Relaxed structures: Nb2VN3

In Nb2VN3 at 1.5 GPa, every Nb atom was replaced by Mo or Ta. Each began in the structure of Nb2VN3, and the atoms and the lattice relaxed at 1.5 GPa within its symmetry.

Mo2VN3 (P-3m1), at 1.5 GPa, relaxed in PBEsol (VASP):
{"group": "P-3m1", "cell": {"a": 2.818, "c": 8.141}, "sites": [["Mo", "2d", "1/3", "2/3", 0.3228], ["N", "1b", 0, 0, 0.5], ["N", "2d", "1/3", "2/3", 0.8492], ["V", "1a", 0, 0, 0]]}

Ta2VN3 (P-3m1), at 1.5 GPa, relaxed in PBEsol (VASP):
{"group": "P-3m1", "cell": {"a": 3.032, "c": 7.409}, "sites": [["N", "1b", 0, 0, 0.5], ["N", "2d", "1/3", "2/3", 0.8467], ["Ta", "2d", "1/3", "2/3", 0.3249], ["V", "1a", 0, 0, 0]]}
